Relaxed structures: MnCoPdNi

In MnCoPdNi, one Co atom in 8 was replaced by Al, Pt or Au. All runs used one cell of 32 atoms, in which the atoms and the lattice relaxed.

MnCoPdNi (P42/mmc), spin-polarized, relaxed in r2SCAN:
{"group": "P4_2/mmc", "cell": {"a": 3.752, "c": 7.27}, "sites": [["Co", "2f", 0.5, 0.5, 0.25], ["Mn", "2e", 0, 0, 0.25], ["Ni", "2d", 0, 0.5, 0.5], ["Pd", "2c", 0, 0.5, 0]]}

Al substituting for Co in MnCoPdNi (P42/mmc), 1 in 8, spin-polarized, relaxed in PBEsol:
{"group": "I-4m2", "cell": {"a": 7.266, "c": 14.634}, "sites": [["Al", "2c", 0, 0.5, 0.25], ["Co", "2a", 0, 0, 0], ["Co", "2b", 0, 0, 0.5], ["Co", "2d", 0, 0.5, 0.75], ["Co", "4e", 0, 0, 0.2515], ["Co", "4f", 0, 0.5, 0.0029], ["Mn", "8g", 0.2486, 0.2486, 0], ["Mn", "8h", 0.2408, 0.2592, 0.75], ["Ni", "8i", 0, 0.2459, 0.3754], ["Ni", "8i", 0, 0.2492, 0.8764], ["Pd", "8i", 0, 0.2498, 0.1272], ["Pd", "8i", 0, 0.252, 0.6229]]}

Pt substituting for Co in MnCoPdNi (P42/mmc), 1 in 8, spin-polarized, relaxed in PBEsol:
{"group": "I-4m2", "cell": {"a": 7.247, "c": 14.796}, "sites": [["Co", "2a", 0, 0, 0], ["Co", "2b", 0, 0, 0.5], ["Co", "2d", 0, 0.5, 0.75], ["Co", "4e", 0, 0, 0.2504], ["Co", "4f", 0, 0.5, 0.5004], ["Mn", "8g", 0.2496, 0.2496, 0.5], ["Mn", "8h", 0.2459, 0.2541, 0.75], ["Ni", "8i", 0, 0.2493, 0.3779], ["Ni", "8i", 0, 0.2528, 0.8755], ["Pd", "8i", 0, 0.244, 0.1226], ["Pd", "8i", 0, 0.2495, 0.6246], ["Pt", "2c", 0, 0.5, 0.25]]}

Au substituting for Co in MnCoPdNi (P42/mmc), 1 in 8, spin-polarized, relaxed in PBEsol:
{"group": "I-4m2", "cell": {"a": 7.277, "c": 14.774}, "sites": [["Au", "2c", 0, 0.5, 0.25], ["Co", "2a", 0, 0, 0], ["Co", "2b", 0, 0, 0.5], ["Co", "2d", 0, 0.5, 0.75], ["Co", "4e", 0, 0, 0.2509], ["Co", "4f", 0, 0.5, 0.0009], ["Mn", "8g", 0.25, 0.25, 0.5], ["Mn", "8h", 0.242, 0.258, 0.75], ["Ni", "8i", 0, 0.2475, 0.379], ["Ni", "8i", 0, 0.2532, 0.8761], ["Pd", "8i", 0, 0.2425, 0.1227], ["Pd", "8i", 0, 0.2501, 0.6238]]}
